Crystal record: La3LuIn4 (P4/mmm)

This crystal was built from La3YIn4 (P4/mmm) by replacing Y by Lu.

VASP relaxed the cell in PBEsol, with PBE PAW potentials (In_d, La, Lu), a 500 eV cutoff, Gaussian smearing of 0.1 eV. That geometry also served for the hybrid HSE06 (VASP). A copy was also relaxed with the machine-learned potential PET-OMat-S and r2SCAN (VASP).

Computing times, on virtual CPUs of a shared AMD EPYC server
Method | k-points | One run
PBEsol (VASP) | 10×10×2 | 83 s on 16 CPUs
r2SCAN (VASP) | 10×10×2 | 2.7 min on 16 CPUs
MGGAC (VASP) | 10×10×2 | 9.1 min on 4 CPUs
HSE06 (VASP) | 8×8×2 | 30 min on 16 CPUs
PET-OMat-S | n/a | under 1 s on 1 CPU
One run is the wall time to compute the 8-atom cell from scratch, at fixed geometry with those k-points, plus any analysis of its bands, orbitals and charges, which differs between methods. HSE06 (VASP) takes its exact exchange from every second k-point along each axis.

HSE06 tends to make a metal's bands too wide and its moments too large, so a GGA is often nearer to measurement. The density of states is a broadened average over interpolated bands, and can be 20% or more from the value at the Fermi level itself.

The crystal is tetragonal, P4/mmm (No. 123), with a = 3.771 Å, c = 15.779 Å. Its sites are Lu 1b (0, 0, 1/2); In 2h (1/2, 1/2, 0.1307), 2h (1/2, 1/2, 0.3937); La 1a (0, 0, 0), 2g (0, 0, 0.2612).

Method | Formation energy (eV/atom) | Volume per atom (Å³) | Bulk modulus (GPa) | Density of states at E_F (states/eV per atom)
PBEsol | −0.512 | 28.04 | n/a | 0.60
HSE06 | n/a | n/a | n/a | 0.34
PET-OMat-S | −0.499 | 29.56 | 49 | n/a
r2SCAN | −0.617 | 29.30 | n/a | 0.52

It has no band gap in PBEsol, and the states at the Fermi level are mainly La d and In p. It has none in HSE06 either.

At 0 K, PET-OMat-S finds no imaginary vibration in a supercell of 32 atoms.